Relaxed structures from a DFT study of Cr on Si's site in SiO2 (P3221)

They can include metastable forms and reference structures, such as a clean host or a free molecule. Learned potentials proposed many of the starting structures, and made any amorphous part.

A periodic cell (CrO48Si23, charge +2), relaxed in r2SCAN:
72
Lattice="-4.9196 -8.521 0 -9.8392 0 0 0 0 -10.8317" pbc="T T T"
O -12.004 -6.03 -10.21
O -7.044 -6.019 -10.218
O -9.535 -1.771 -10.218
O -4.601 -1.733 -10.202
O -9.5 -6.733 -9.67
O -7.037 -2.494 -9.663
O -2.141 -2.496 -9.651
O -4.587 -6.785 -9.638
Si -10.94 -6.398 -9.093
Si -8.534 -2.381 -9.146
Si -6.073 -6.545 -9.039
Si -3.61 -2.252 -9.032
O -11.492 -7.869 -8.385
O -6.599 -7.924 -8.393
O -9.044 -3.668 -8.367
O -4.151 -3.644 -8.414
O -6.006 -5.434 -7.859
O -8.479 -1.168 -7.895
O -10.94 -5.395 -7.849
O -3.573 -1.149 -7.848
Si -5.079 -4.271 -7.265
Si -7.546 -8.52 -7.222
Si -9.998 -4.251 -7.178
Cr -7.539 -0.001 -7.222
O -8.491 -7.369 -6.596
O -10.926 -3.086 -6.586
O -6.021 -3.127 -6.592
O -13.4 -7.357 -6.544
O -4.123 -4.856 -6.079
O -6.573 -0.654 -6.057
O -9.071 -4.875 -6.028
O -1.682 -0.597 -6.05
Si -8.529 -6.268 -5.41
Si -1.154 -1.976 -5.405
Si -3.614 -6.143 -5.298
Si -6.021 -2.123 -5.348
O -11.955 -6.028 -4.781
O -7.06 -6.026 -4.791
O -4.582 -1.787 -4.77
O -9.508 -1.737 -4.805
O -9.52 -6.788 -4.242
O -4.614 -6.751 -4.224
O -7.086 -2.493 -4.232
O -2.125 -2.503 -4.227
Si -10.963 -6.546 -3.578
Si -6.105 -6.531 -3.592
Si -8.566 -2.261 -3.595
Si -3.58 -2.284 -3.575
O -11.541 -7.931 -2.994
O -6.609 -7.93 -2.985
O -9.088 -3.655 -2.991
O -4.138 -3.681 -2.99
O -10.928 -5.432 -2.416
O -6.028 -5.412 -2.434
O -8.488 -1.157 -2.427
O -3.558 -1.168 -2.415
Si -12.474 -8.52 -1.806
Si -7.546 -8.52 -1.805
Si -10.007 -4.256 -1.804
Si -5.086 -4.263 -1.806
O -13.406 -7.36 -1.187
O -8.479 -7.35 -1.198
O -10.95 -3.106 -1.179
O -6.008 -3.087 -1.197
O -4.17 -4.865 -0.617
O -9.062 -4.838 -0.618
O -6.624 -0.59 -0.615
O -1.694 -0.591 -0.622
Si -3.645 -6.258 -0.015
Si -8.5 -6.236 -0.036
Si -6.044 -1.975 -0.034
Si -1.187 -1.989 -0.018

A periodic cell (CrO48Si23, atomic moments summing to 1.8 μB), relaxed in r2SCAN:
72
Lattice="-4.9196 -8.521 0 -9.8392 0 0 0 0 -10.8317" pbc="T T T"
Si -13.443 -6.246 -10.831
Si -6.084 -1.988 -10.817
O -11.967 -5.993 -10.228
O -7.041 -5.999 -10.187
O -9.522 -1.818 -10.232
O -4.618 -1.751 -10.189
O -9.5 -6.736 -9.668
O -2.156 -2.511 -9.678
O -4.583 -6.738 -9.641
O -7.072 -2.505 -9.643
Si -10.979 -6.534 -9.066
Si -6.048 -6.497 -9.006
Si -8.561 -2.347 -9.046
Si -3.61 -2.255 -9.03
O -11.496 -7.978 -8.532
O -9.089 -3.756 -8.456
O -6.574 -7.886 -8.381
O -4.137 -3.631 -8.375
O -3.527 -1.134 -7.87
O -10.951 -5.477 -7.84
O -6 -5.378 -7.836
O -8.61 -1.289 -7.813
Si -7.506 -8.519 -7.222
Si -10.007 -4.311 -7.24
Si -5.088 -4.208 -7.203
Cr -7.593 -0.001 -7.221
O -8.446 -7.382 -6.576
O -13.526 -7.227 -6.636
O -10.92 -3.139 -6.61
O -6.033 -3.04 -6.606
O -9.063 -4.889 -6.063
O -1.657 -0.634 -6.061
O -4.175 -4.765 -5.982
O -6.58 -0.542 -5.905
Si -8.532 -6.266 -5.413
Si -3.643 -6.175 -5.399
Si -10.969 -2.023 -5.437
Si -6.061 -1.986 -5.376
O -11.994 -6.018 -4.799
O -7.078 -6.012 -4.762
O -9.505 -1.784 -4.8
O -4.582 -1.785 -4.772
O -9.539 -6.774 -4.255
O -2.123 -2.523 -4.258
O -4.604 -6.708 -4.214
O -7.049 -2.531 -4.216
Si -11.004 -6.535 -3.626
Si -6.076 -6.502 -3.593
Si -8.524 -2.275 -3.612
Si -3.579 -2.279 -3.607
O -11.534 -7.91 -2.974
O -6.577 -7.899 -2.967
O -9.066 -3.656 -2.985
O -4.121 -3.65 -2.952
O -10.933 -5.421 -2.456
O -3.518 -1.15 -2.451
O -6.027 -5.386 -2.425
O -8.479 -1.15 -2.45
Si -9.997 -4.274 -1.818
Si -5.077 -4.247 -1.792
Si -7.549 0 -1.805
Si -2.592 0 -1.805
O -13.399 -7.369 -1.163
O -8.438 -7.37 -1.161
O -10.948 -3.134 -1.188
O -6.012 -3.099 -1.158
O -9.044 -4.872 -0.657
O -4.148 -4.865 -0.624
O -6.617 -0.612 -0.634
O -1.661 -0.622 -0.64
Si -8.499 -6.242 -0.004
Si -10.996 -2.02 -0.018

A periodic cell (CrO48Si23, charge -2, atomic moments summing to 3.4 μB), relaxed in r2SCAN:
72
Lattice="-4.9196 -8.521 0 -9.8392 0 0 0 0 -10.8317" pbc="T T T"
Si -13.405 -6.254 -10.788
Si -6.128 -1.949 -10.725
O -9.489 -2.083 -10.48
O -11.912 -6.073 -10.226
O -7.004 -5.94 -10.209
O -4.635 -1.704 -10.156
O -2.181 -2.544 -9.76
O -9.417 -6.716 -9.674
O -4.568 -6.636 -9.583
O -7.12 -2.491 -9.585
Si -10.928 -6.731 -9.069
Si -8.673 -2.331 -9.081
Si -6.042 -6.411 -8.979
Si -3.599 -2.237 -9.041
O -11.321 -8.198 -8.686
O -9.125 -3.792 -8.482
O -6.568 -7.807 -8.38
O -4.127 -3.595 -8.358
O -9.025 -1.175 -8.093
O -10.917 -5.616 -7.856
O -3.428 -1.123 -7.9
O -6.053 -5.259 -7.841
Si -10.02 -4.404 -7.286
Si -5.1 -4.129 -7.166
Cr -7.695 -0.014 -7.218
Si -2.5 -0.004 -7.218
O -10.964 -3.267 -6.611
O -5.99 -2.917 -6.584
O -8.338 -7.408 -6.521
O -13.942 -7.379 -6.33
O -9.042 -4.93 -6.097
O -1.632 -0.72 -6.068
O -4.199 -4.752 -5.982
O -6.388 -0.333 -5.757
Si -10.948 -2.118 -5.472
Si -8.512 -6.28 -5.397
Si -3.751 -6.206 -5.363
Si -5.996 -1.8 -5.372
O -12.035 -6.047 -4.865
O -9.473 -1.899 -4.867
O -4.484 -1.813 -4.771
O -7.095 -5.96 -4.683
O -9.545 -6.801 -4.275
O -2.07 -2.589 -4.242
O -6.979 -2.449 -4.209
O -4.566 -6.422 -3.959
Si -11.042 -6.562 -3.714
Si -8.475 -2.263 -3.654
Si -3.527 -2.307 -3.598
Si -6.087 -6.39 -3.492
O -8.994 -3.636 -2.972
O -11.562 -7.868 -2.928
O -6.528 -7.842 -2.938
O -4.137 -3.618 -2.885
O -10.923 -5.404 -2.582
O -8.533 -1.099 -2.522
O -3.442 -1.141 -2.473
O -6.137 -5.299 -2.298
Si -10.005 -4.288 -1.893
Si -12.518 -8.515 -1.805
Si -7.458 -8.515 -1.806
Si -5.079 -4.218 -1.717
O -11.057 -3.2 -1.314
O -13.458 -7.403 -1.103
O -8.381 -7.378 -1.148
O -5.99 -3.087 -1.043
O -9.077 -4.903 -0.72
O -1.611 -0.658 -0.665
O -6.666 -0.642 -0.664
O -4.088 -4.875 -0.623
Si -11.011 -2.112 -0.116
Si -8.465 -6.218 -0.016

A periodic cell (CrO48Si23, charge -1, atomic moments summing to 2.7 μB), relaxed in r2SCAN:
72
Lattice="-4.9196 -8.521 0 -9.8392 0 0 0 0 -10.8317" pbc="T T T"
Si -8.492 -6.25 -10.81
Si -13.425 -6.226 -10.823
Si -6.107 -2.001 -10.819
O -9.503 -1.939 -10.295
O -11.94 -5.995 -10.243
O -4.643 -1.742 -10.187
O -7.049 -5.972 -10.142
O -9.497 -6.794 -9.682
O -7.08 -2.645 -9.706
O -2.171 -2.521 -9.714
O -4.579 -6.64 -9.618
Si -11 -6.661 -9.079
Si -8.568 -2.486 -9.079
Si -6.032 -6.417 -8.96
Si -3.612 -2.232 -9.047
O -11.554 -8.09 -8.659
O -9.134 -3.917 -8.544
O -6.521 -7.82 -8.335
O -4.125 -3.588 -8.349
O -8.628 -1.49 -7.859
O -3.481 -1.089 -7.922
O -10.951 -5.618 -7.821
O -6.009 -5.284 -7.804
Si -10.021 -4.416 -7.283
Si -7.453 -8.52 -7.221
Si -5.101 -4.103 -7.16
Cr -7.741 0 -7.222
O -13.55 -7.031 -6.586
O -10.929 -3.233 -6.643
O -6.03 -2.9 -6.623
O -8.4 -7.427 -6.522
O -9.049 -4.931 -6.091
O -1.605 -0.7 -6.105
O -4.218 -4.604 -5.898
O -6.639 -0.43 -5.781
Si -10.953 -2.104 -5.483
Si -8.532 -6.287 -5.395
Si -3.65 -6.035 -5.364
Si -6.082 -1.86 -5.363
O -9.5 -1.882 -4.824
O -4.58 -1.728 -4.759
O -7.092 -6 -4.727
O -12 -5.88 -4.739
O -9.564 -6.78 -4.256
O -2.131 -2.553 -4.303
O -7.022 -2.527 -4.201
O -4.584 -6.584 -4.149
Si -11.027 -6.52 -3.624
Si -6.07 -6.461 -3.565
Si -8.506 -2.295 -3.62
Si -3.572 -2.272 -3.634
O -11.581 -7.879 -2.958
O -6.536 -7.882 -2.961
O -9.027 -3.67 -2.951
O -4.111 -3.644 -2.976
O -3.459 -1.153 -2.463
O -8.522 -1.133 -2.487
O -10.895 -5.452 -2.42
O -6.059 -5.356 -2.387
Si -9.979 -4.29 -1.804
Si -5.058 -4.23 -1.807
Si -7.593 0 -1.805
Si -2.548 0 -1.805
O -10.98 -3.163 -1.224
O -5.972 -3.065 -1.195
O -13.442 -7.386 -1.125
O -8.381 -7.368 -1.149
O -4.11 -4.851 -0.657
O -9.035 -4.879 -0.633
O -6.666 -0.643 -0.649
O -1.619 -0.637 -0.647
Si -10.989 -2.059 -0.045

A periodic cell (CrO48Si23, charge +1, atomic moments summing to 0.9 μB), relaxed in r2SCAN:
72
Lattice="-4.9196 -8.521 0 -9.8392 0 0 0 0 -10.8317" pbc="T T T"
O -11.986 -6.017 -10.209
O -7.046 -6.009 -10.201
O -9.533 -1.768 -10.195
O -4.612 -1.743 -10.192
O -9.498 -6.743 -9.662
O -2.146 -2.502 -9.664
O -4.587 -6.761 -9.642
O -7.058 -2.481 -9.638
Si -10.957 -6.474 -9.066
Si -8.549 -2.352 -9.074
Si -6.061 -6.521 -9.025
Si -3.608 -2.253 -9.031
O -11.512 -7.928 -8.465
O -6.582 -7.905 -8.384
O -9.07 -3.717 -8.411
O -4.136 -3.64 -8.396
O -6.002 -5.404 -7.851
O -3.549 -1.14 -7.86
O -10.944 -5.444 -7.832
O -8.549 -1.265 -7.785
Si -7.525 -8.519 -7.222
Si -10.002 -4.283 -7.205
Si -5.083 -4.236 -7.239
Cr -7.58 0 -7.221
O -13.472 -7.257 -6.658
O -8.468 -7.375 -6.586
O -10.921 -3.112 -6.597
O -6.026 -3.075 -6.613
O -1.666 -0.615 -6.057
O -9.06 -4.879 -6.042
O -4.155 -4.806 -6.031
O -6.597 -0.592 -5.972
Si -8.529 -6.267 -5.412
Si -3.631 -6.171 -5.37
Si -10.982 -2 -5.419
Si -6.04 -2.047 -5.377
O -11.98 -6.042 -4.805
O -7.068 -6.02 -4.777
O -9.509 -1.761 -4.799
O -4.582 -1.779 -4.777
O -9.533 -6.78 -4.252
O -4.615 -6.755 -4.248
O -7.068 -2.508 -4.235
O -2.128 -2.514 -4.245
Si -10.988 -6.537 -3.608
Si -6.085 -6.523 -3.599
Si -8.542 -2.269 -3.605
Si -3.583 -2.276 -3.594
O -11.535 -7.917 -2.984
O -6.589 -7.916 -2.975
O -9.068 -3.657 -2.986
O -4.135 -3.657 -2.971
O -10.937 -5.414 -2.449
O -6.011 -5.405 -2.437
O -8.478 -1.154 -2.439
O -3.538 -1.153 -2.437
Si -9.999 -4.265 -1.813
Si -5.078 -4.256 -1.798
Si -7.547 0 -1.805
Si -2.606 0 -1.805
O -13.397 -7.365 -1.173
O -8.459 -7.367 -1.175
O -10.931 -3.114 -1.175
O -6.015 -3.105 -1.165
O -9.058 -4.865 -0.639
O -4.15 -4.864 -0.623
O -6.618 -0.604 -0.625
O -1.673 -0.605 -0.632
Si -3.622 -6.252 -0.005
Si -8.503 -6.245 -0.017
Si -6.068 -1.984 -0.004
Si -1.165 -1.998 -0.011

A periodic cell (CrO108Si53, charge +2), relaxed in r2SCAN:
162
Lattice="7.3794 -4.2605 -10.8317 0 8.521 -10.8317 7.3794 4.2605 10.8317" pbc="T T T"
O 8.743 5.422 -17.368
O 5.727 3.654 -16.892
Si 6.228 2.265 -16.246
O 7.712 2.512 -15.636
O 7.69 6.037 -15.05
Si 8.656 2 -14.425
Si 11.186 6.244 -14.418
Si 6.199 6.262 -14.416
O 8.144 0.613 -13.805
O 5.705 4.867 -13.797
O 10.617 4.86 -13.825
O 8.744 3.125 -13.278
O 6.291 7.38 -13.259
O 11.215 7.371 -13.272
Si 7.202 -0.001 -12.637
Si 4.767 4.245 -12.632
Si 9.688 4.265 -12.632
O 6.28 1.154 -12.004
O 3.835 5.41 -12.002
O 8.765 5.427 -12.011
O 8.141 -0.616 -11.467
O 5.698 3.651 -11.456
O 10.628 3.65 -11.476
O 8.176 7.919 -11.47
O 13.082 7.914 -11.475
O 3.235 7.92 -11.449
Si 3.806 6.536 -10.856
Si 13.578 6.519 -10.856
Si 8.655 -2.003 -10.848
Si 6.231 2.264 -10.828
Si 8.708 6.536 -10.833
O 7.7 2.499 -10.207
O 5.245 6.781 -10.189
O 10.172 6.765 -10.201
O 5.244 1.752 -9.654
O 10.161 1.752 -9.673
O 2.807 6.035 -9.653
O 7.71 6.03 -9.665
O 12.625 6.02 -9.659
O 7.713 -2.515 -9.636
Si 1.306 6.129 -9.144
Si 6.229 -2.268 -9.028
Si 3.775 1.98 -9.033
Si 8.7 2.004 -9.04
Si 6.253 6.263 -9.028
Si 11.155 6.254 -9.024
O 8.172 0.612 -8.404
O 5.705 4.882 -8.398
O 10.632 4.867 -8.396
O 8.168 9.131 -8.393
O 13.108 9.125 -8.38
O 3.272 9.18 -8.382
O 6.312 -1.159 -7.85
O 3.834 3.106 -7.867
O 8.759 3.111 -7.865
O 1.363 7.356 -7.902
O 6.287 7.378 -7.854
O 11.223 7.368 -7.855
Si 7.216 0.028 -7.25
Si 4.788 4.233 -7.244
Si 9.692 4.262 -7.228
Cr 2.304 8.52 -7.22
Si 7.242 8.52 -7.221
Si 12.15 8.52 -7.221
O 6.293 1.16 -6.585
O 11.214 1.154 -6.576
O 3.832 5.394 -6.596
O 8.757 5.415 -6.599
O 13.693 5.42 -6.594
O 6.287 9.662 -6.589
O 11.225 9.674 -6.586
O 8.181 -0.59 -6.079
O 10.624 3.656 -6.053
O 3.272 7.86 -6.058
O 3.252 -0.608 -6.046
O 0.791 3.646 -6.037
O 5.702 3.656 -6.048
O 8.165 7.907 -6.047
Si 3.775 -1.994 -5.417
Si 1.321 2.255 -5.403
Si 6.236 2.271 -5.407
Si 11.154 2.279 -5.409
Si 8.714 6.523 -5.425
Si 8.685 -1.871 -5.297
Si 3.829 6.385 -5.347
O 5.245 -1.761 -4.781
O 10.187 -1.776 -4.788
O 2.782 2.506 -4.769
O 7.7 2.502 -4.779
O 12.623 2.506 -4.788
O 5.262 6.736 -4.763
O 10.177 6.758 -4.791
O 5.246 10.259 -4.253
O 5.242 1.761 -4.242
O 10.159 1.76 -4.246
O 2.755 6.029 -4.236
O 7.726 6.01 -4.246
O 12.629 6.019 -4.241
O 10.171 10.275 -4.241
Si 3.779 1.992 -3.604
Si 8.698 2.001 -3.609
Si 13.611 1.994 -3.615
Si 6.284 6.235 -3.584
Si 11.156 6.248 -3.611
Si 8.708 10.505 -3.609
O 3.25 0.608 -2.966
O 8.171 0.597 -2.997
O 13.08 0.607 -2.985
O 5.717 4.855 -2.98
O 10.626 4.864 -2.979
O 8.178 9.122 -2.97
O 3.845 3.105 -2.43
O 8.754 3.105 -2.431
O 13.659 3.104 -2.44
O 6.314 7.358 -2.431
O 11.213 7.364 -2.441
O 8.763 11.615 -2.433
Si 2.307 -0.005 -1.811
Si 7.245 0.006 -1.808
Si 12.147 0.014 -1.81
Si 4.777 4.26 -1.804
Si 9.693 4.26 -1.805
Si 7.245 8.515 -1.801
O 1.364 1.135 -1.166
O 6.314 1.164 -1.179
O 11.214 1.157 -1.171
O 3.845 5.415 -1.18
O 8.755 5.416 -1.178
O 6.292 9.664 -1.182
O 5.714 3.663 -0.626
O 10.625 3.655 -0.629
O 8.168 7.923 -0.611
Si 6.283 2.284 -0.024
Si 11.157 2.271 0.001
Si 3.779 6.527 -0.006
Si 8.697 6.519 0
O 2.754 2.489 0.626
O 7.726 2.508 0.638
O 12.63 2.498 0.629
O 5.242 6.759 0.632
O 10.159 6.76 0.636
O 7.69 11.004 0.611
O 5.261 1.781 1.154
O 10.177 1.759 1.181
O 7.7 6.017 1.17
Si 3.828 2.133 1.738
Si 8.715 1.995 1.815
Si 6.236 6.249 1.797
O 5.703 4.862 2.437
O 10.626 4.863 2.442
O 8.183 9.108 2.468
O 3.83 3.126 2.985
O 8.758 3.105 2.987
O 6.292 7.361 2.975
Si 4.788 4.286 3.633
Si 9.693 4.258 3.617
Si 7.216 8.491 3.64
O 8.761 5.41 4.254
O 5.703 3.636 4.787
Si 6.252 2.256 5.417
O 7.709 2.488 6.053
O 7.7 6.019 6.595

A periodic cell (CrO108Si53, atomic moments summing to 1.8 μB), relaxed in r2SCAN:
162
Lattice="7.3794 -4.2605 -10.8317 0 8.521 -10.8317 7.3794 4.2605 10.8317" pbc="T T T"
O 8.61 5.544 -17.456
O 5.711 3.635 -16.892
Si 6.24 2.248 -16.263
O 7.706 2.476 -15.628
O 7.683 6.072 -15.041
Si 11.128 6.258 -14.453
Si 8.687 1.979 -14.442
Si 6.21 6.278 -14.421
O 8.141 0.604 -13.805
O 5.69 4.888 -13.794
O 10.604 4.879 -13.808
O 8.741 3.108 -13.285
O 6.261 7.394 -13.253
O 11.189 7.378 -13.285
Si 7.201 0 -12.638
Si 4.753 4.267 -12.633
Si 9.67 4.261 -12.644
O 6.269 1.151 -11.999
O 3.81 5.406 -11.99
O 8.736 5.407 -12.001
O 8.138 -0.605 -11.47
O 10.608 3.647 -11.477
O 5.688 3.654 -11.466
O 3.22 7.904 -11.464
O 8.154 7.914 -11.471
O 13.068 7.895 -11.479
Si 8.687 -1.98 -10.833
Si 6.214 2.269 -10.832
Si 11.136 2.264 -10.84
Si 3.748 6.524 -10.822
Si 8.677 6.526 -10.835
O 7.68 2.504 -10.201
O 5.212 6.761 -10.189
O 10.139 6.763 -10.197
O 5.22 1.776 -9.656
O 10.138 1.76 -9.671
O 7.677 6.024 -9.668
O 12.598 6.01 -9.677
O 7.707 -2.478 -9.647
O 2.755 6.012 -9.649
Si 1.268 6.181 -9.05
Si 6.241 -2.249 -9.012
Si 3.759 2.01 -9.015
Si 8.677 2.001 -9.032
Si 6.217 6.261 -9.026
Si 11.142 6.26 -9.033
O 3.271 9.09 -8.536
O 8.145 0.624 -8.386
O 5.691 4.878 -8.386
O 10.616 4.876 -8.394
O 8.164 9.136 -8.39
O 13.093 9.147 -8.381
O 3.814 3.134 -7.852
O 8.741 3.119 -7.867
O 6.291 7.376 -7.86
O 11.22 7.378 -7.868
O 6.288 -1.129 -7.843
O 1.228 7.242 -7.82
Si 7.205 0.037 -7.209
Si 4.749 4.285 -7.215
Si 9.682 4.261 -7.228
Cr 2.261 8.522 -7.221
Si 7.228 8.522 -7.222
Si 12.156 8.522 -7.221
O 11.194 1.129 -6.592
O 6.257 1.194 -6.603
O 3.818 5.448 -6.59
O 8.753 5.41 -6.585
O 13.668 5.392 -6.602
O 6.291 9.668 -6.584
O 11.22 9.666 -6.576
O 0.764 3.636 -6.058
O 10.616 3.638 -6.066
O 8.16 7.905 -6.052
O 3.236 -0.615 -6.049
O 8.125 -0.514 -5.994
O 5.672 3.677 -6.034
O 3.268 7.953 -5.903
Si 3.763 -1.998 -5.41
Si 8.648 -1.919 -5.392
Si 1.297 2.259 -5.412
Si 6.207 2.288 -5.413
Si 11.138 2.252 -5.428
Si 3.781 6.512 -5.371
Si 8.698 6.524 -5.416
O 5.219 -1.749 -4.766
O 10.134 -1.75 -4.792
O 2.757 2.499 -4.772
O 7.673 2.515 -4.777
O 12.599 2.486 -4.788
O 5.258 6.722 -4.768
O 10.164 6.758 -4.788
O 10.136 1.759 -4.26
O 12.623 6.018 -4.253
O 5.213 10.282 -4.253
O 5.218 1.766 -4.245
O 2.781 5.975 -4.218
O 7.719 6.008 -4.236
O 10.139 10.279 -4.247
Si 3.757 1.997 -3.604
Si 8.677 2.001 -3.617
Si 13.594 1.991 -3.612
Si 6.255 6.229 -3.602
Si 11.16 6.256 -3.617
Si 8.677 10.516 -3.608
O 3.23 0.613 -2.965
O 8.153 0.616 -2.978
O 13.069 0.607 -2.977
O 5.716 4.848 -2.972
O 10.629 4.875 -2.974
O 8.156 9.129 -2.971
O 3.826 3.111 -2.435
O 8.757 3.115 -2.447
O 13.648 3.11 -2.445
O 6.302 7.345 -2.436
O 11.211 7.373 -2.448
O 8.736 11.636 -2.444
Si 2.29 0.001 -1.8
Si 7.22 0.011 -1.804
Si 12.133 -0.005 -1.81
Si 4.765 4.261 -1.805
Si 9.694 4.261 -1.805
Si 7.219 8.511 -1.807
O 1.361 1.154 -1.161
O 6.303 1.178 -1.177
O 11.212 1.151 -1.165
O 3.826 5.411 -1.178
O 8.757 5.408 -1.165
O 6.26 9.65 -1.191
O 10.627 3.647 -0.636
O 5.713 3.672 -0.636
O 8.15 7.906 -0.631
Si 6.254 2.292 -0.009
Si 11.161 2.266 0.005
Si 8.677 6.521 0.006
Si 6.209 10.764 -0.022
O 2.781 2.545 0.606
O 7.719 2.511 0.625
O 12.624 2.502 0.641
O 5.218 6.754 0.633
O 10.136 6.763 0.649
O 7.682 10.97 0.598
O 5.257 1.797 1.157
O 10.166 1.761 1.176
O 7.673 6.006 1.166
Si 3.781 2.01 1.76
Si 8.699 1.996 1.804
Si 6.207 6.234 1.801
O 5.675 4.844 2.424
O 8.127 9.037 2.384
O 10.62 4.884 2.456
O 3.818 3.076 2.977
O 8.754 3.113 2.971
O 6.255 7.33 2.99
Si 4.749 4.238 3.604
Si 9.683 4.261 3.616
Si 7.204 8.485 3.597
O 8.741 5.403 4.253
O 5.688 3.644 4.776
Si 6.218 2.261 5.415
O 7.678 2.497 6.056
O 7.679 6.017 6.588

A periodic cell (CrO108Si53, charge -2, atomic moments summing to 3.4 μB), relaxed in r2SCAN:
162
Lattice="7.3794 -4.2605 -10.8317 0 8.521 -10.8317 7.3794 4.2605 10.8317" pbc="T T T"
O 8.186 5.383 -17.147
O 5.698 3.59 -16.889
Si 6.276 2.218 -16.29
O 7.747 2.401 -15.673
O 7.712 6.331 -14.759
Si 8.754 1.989 -14.479
Si 11.08 6.257 -14.521
Si 6.182 6.376 -14.312
O 8.214 0.621 -13.794
O 10.599 4.919 -13.766
O 5.684 4.96 -13.725
O 11.159 7.421 -13.376
O 8.719 3.134 -13.326
O 6.099 7.506 -13.151
Si 9.648 4.267 -12.654
Si 7.27 0.002 -12.64
Si 4.751 4.287 -12.593
O 6.311 1.128 -11.982
O 8.703 5.384 -11.973
O 3.783 5.369 -11.909
O 13.057 7.824 -11.555
O 8.207 -0.618 -11.481
O 5.712 3.64 -11.466
O 10.569 3.624 -11.484
O 3.211 7.865 -11.505
O 8.13 7.908 -11.479
Si 6.225 2.257 -10.827
Si 3.697 6.526 -10.757
Si 8.65 6.522 -10.834
O 7.685 2.485 -10.189
O 5.187 6.749 -10.172
O 10.115 6.762 -10.198
O 10.139 1.728 -9.688
O 5.202 1.799 -9.662
O 7.652 6.021 -9.67
O 12.591 5.992 -9.737
O 7.741 -2.412 -9.614
O 2.697 6.023 -9.608
Si 1.148 6.225 -9.114
Si 11.157 6.268 -9.06
Si 6.271 -2.224 -8.995
Si 8.689 1.979 -9.028
Si 3.752 2.052 -8.998
Si 6.195 6.265 -9.015
O 3.43 8.893 -8.675
O 8.159 0.621 -8.355
O 5.685 4.886 -8.356
O 10.648 4.882 -8.407
O 8.198 9.145 -8.391
O 13.073 9.185 -8.395
O 0.804 7.375 -8.118
O 8.769 3.124 -7.889
O 6.336 7.372 -7.855
O 11.252 7.393 -7.907
O 6.254 -1.082 -7.848
O 3.797 3.173 -7.837
Si 7.206 0.035 -7.176
Si 4.703 4.349 -7.181
Si 9.72 4.253 -7.247
Cr 2.139 8.513 -7.224
Si 7.259 8.518 -7.223
Si 12.198 8.518 -7.224
O 11.18 1.082 -6.61
O 6.258 1.226 -6.616
O 13.634 5.336 -6.603
O 8.805 5.406 -6.596
O 3.798 5.529 -6.586
O 6.335 9.662 -6.587
O 11.255 9.644 -6.538
O 0.782 3.634 -6.099
O 10.643 3.602 -6.095
O 8.2 7.893 -6.055
O 3.27 -0.627 -6.044
O 8.093 -0.513 -5.956
O 5.629 3.697 -6.014
O 3.437 8.143 -5.776
Si 11.135 2.206 -5.451
Si 3.781 -2.011 -5.387
Si 1.312 2.278 -5.422
Si 6.186 2.308 -5.418
Si 8.745 6.513 -5.421
Si 3.82 6.678 -5.395
Si 8.532 -1.977 -5.334
O 10.081 -1.772 -4.843
O 2.763 2.528 -4.761
O 7.651 2.537 -4.773
O 12.585 2.461 -4.789
O 5.356 6.631 -4.839
O 10.213 6.758 -4.798
O 5.215 -1.731 -4.712
O 10.11 1.741 -4.288
O 5.207 1.757 -4.251
O 5.193 10.295 -4.27
O 2.862 6.032 -4.208
O 7.795 5.959 -4.237
O 12.67 6.009 -4.245
O 10.12 10.279 -4.248
Si 6.3 6.155 -3.652
Si 3.755 2.005 -3.593
Si 8.661 2.002 -3.627
Si 13.607 2.006 -3.623
Si 11.21 6.264 -3.619
Si 8.654 10.52 -3.613
O 3.198 0.633 -2.963
O 8.11 0.642 -2.961
O 13.095 0.624 -2.981
O 5.764 4.784 -2.995
O 10.665 4.891 -2.964
O 8.134 9.136 -2.963
O 8.791 3.127 -2.469
O 13.693 3.137 -2.471
O 6.333 7.261 -2.479
O 11.246 7.388 -2.458
O 8.705 11.662 -2.478
O 3.855 3.102 -2.412
Si 12.129 -0.021 -1.857
Si 2.269 -0.004 -1.795
Si 7.178 0.056 -1.774
Si 4.801 4.261 -1.808
Si 9.725 4.263 -1.809
Si 7.176 8.468 -1.841
O 6.097 9.54 -1.298
O 11.243 1.139 -1.165
O 3.852 5.419 -1.208
O 8.789 5.4 -1.152
O 1.341 1.135 -1.132
O 6.333 1.266 -1.143
O 10.658 3.633 -0.648
O 5.757 3.738 -0.616
O 8.101 7.879 -0.649
Si 6.178 10.669 -0.136
Si 1.37 2.271 0.028
Si 11.204 2.258 0.002
Si 6.295 2.366 0.036
Si 3.751 6.514 -0.024
Si 8.655 6.518 0.012
O 7.707 10.718 0.313
O 2.856 2.489 0.596
O 12.665 2.51 0.627
O 7.79 2.56 0.624
O 5.203 6.761 0.634
O 10.104 6.778 0.673
O 10.208 1.759 1.178
O 5.349 1.882 1.219
O 7.646 5.977 1.155
Si 3.814 1.838 1.779
Si 8.741 2.004 1.805
Si 6.181 6.206 1.8
O 8.085 9.017 2.327
O 5.625 4.814 2.392
O 10.643 4.914 2.476
O 3.797 2.984 2.972
O 8.804 3.111 2.98
O 6.253 7.283 3.002
Si 4.703 4.165 3.564
Si 9.72 4.263 3.63
Si 7.204 8.477 3.556
O 8.771 5.392 4.273
O 5.688 3.629 4.737
Si 6.198 2.252 5.4
O 7.657 2.496 6.052
O 7.688 6.035 6.572
